Relaxed structures: MoBiF6

Films of MoBiF6 with (10-10) faces were cut to different thicknesses. Each has the bulk's composition, and bare surfaces. The in-plane lattice was held at the bulk's, and all atoms relaxed.

MoBiF6 (R-3), spin-polarized, relaxed in PBEsol:
{"group": "R-3", "cell": {"a": 5.644, "c": 15.041}, "sites": [["Bi", "3a", 0, 0, 0], ["F", "18f", 0.0217, 0.3967, 0.2462], ["Mo", "3b", 0, 0, 0.5]]}

The (10-10) surface of MoBiF6 (R-3), 4.9 Å film, spin-polarized, relaxed in r2SCAN:
24
Lattice="15.475 0 0 0 5.3826 0 0 0 16.8781" pbc="T T F"
F 6.707 3.15 6.351
F 3.359 0.696 6.683
F 9.21 1.06 6.737
F 6.07 0.862 7.305
Bi 4.649 2.587 7.288
F 12.146 4.404 7.544
Mo 7.713 2.053 7.755
F 1.619 3.651 7.843
F 14.465 2.584 8.031
F 0.879 1.053 8.244
F 9.117 3.494 8.154
Mo 2.579 0 8.439
Bi 10.317 0 8.439
F 4.28 4.33 8.634
F 11.516 1.888 8.725
F 6.168 2.799 8.847
F 3.539 1.731 9.035
Mo 12.921 3.329 9.123
F 8.488 0.978 9.334
Bi 0.509 2.796 9.59
F 14.563 4.521 9.573
F 11.423 4.323 10.141
F 1.8 4.687 10.195
F 13.926 2.232 10.527

The (10-10) surface of MoBiF6 (R-3), 4.9 Å film, spin-polarized, relaxed in PBEsol:
24
Lattice="15.0409 0 0 0 5.6442 0 0 0 16.8781" pbc="T T F"
F 6.501 3.307 6.446
F 3.201 0.813 6.716
F 8.97 1.205 6.797
F 5.942 0.997 7.378
Bi 4.461 2.695 7.354
F 11.761 4.537 7.497
Mo 7.519 2.221 7.84
F 1.701 3.861 7.778
F 14.082 2.727 7.934
F 8.849 3.733 8.204
F 0.814 1.063 8.333
Mo 2.507 0 8.439
Bi 10.027 0 8.439
F 4.2 4.581 8.545
F 11.206 1.911 8.674
F 5.972 2.917 8.944
Mo 12.536 3.423 9.038
F 3.313 1.783 9.1
F 8.293 1.108 9.381
Bi 0.552 2.949 9.525
F 14.113 4.647 9.5
F 11.085 4.439 10.081
F 1.812 4.831 10.162
F 13.553 2.337 10.432
